Computed properties of Ba3Mg3CuAu2 (P-62m)

Ba3Mg3CuAu2 was modelled from BaMgAu (P-62m) by replacing 33.3% of the Au by Cu in an ordered pattern.

The geometry is from r2SCAN (VASP, 520 eV cutoff) under symmetry constraints. Values from PBEsol (GPAW) and the machine-learned potential PET-OMAD-S follow a separate relaxation.

Computing times, on virtual CPUs of a shared Intel Xeon server
Method | k-points | One run
r2SCAN (VASP) | 5×5×8 | not given
r2SCAN (GPAW) | 5×5×8 | 8.7 min on 8 CPUs
PBEsol (GPAW) | 5×5×8 | 3.3 min on 2 CPUs
mBEEF (VASP) | 5×5×8 | not given
PET-OMAD-S | n/a | under 1 s on 1 CPU
One run is the wall time to compute the 9-atom cell from scratch, at fixed geometry with those k-points, plus any analysis of its bands, orbitals and charges, which differs between methods.

The density of states is a broadened average over interpolated bands, and can be 20% or more from the value at the Fermi level itself. The k-mesh alone can make changes of about 3% in the density of states, so its trend here is hardly resolved.

Hexagonal, P-62m (No. 189), with a = 8.331 Å, c = 4.388 Å
Mg 3g (0, 0.7829, 1/2)
Ba 3f (0, 0.4188, 0)
Cu 1a (0, 0, 0)
Au 2d (1/3, 2/3, 1/2)

At 0 K, PET-OMAD-S finds no imaginary vibration in a supercell of 72 atoms.

Property | r2SCAN | PBEsol | PET-OMAD-S
Formation energy (eV/atom) | −0.382 | −0.350 | −0.313
Volume per atom (Å³) | 29.30 | 28.00 | 27.97
Bulk modulus (GPa) | n/a | n/a | 31
Density of states within 0.4 eV of E_F (states/eV per atom) | 0.67 | 0.67 | n/a

It has no band gap in r2SCAN.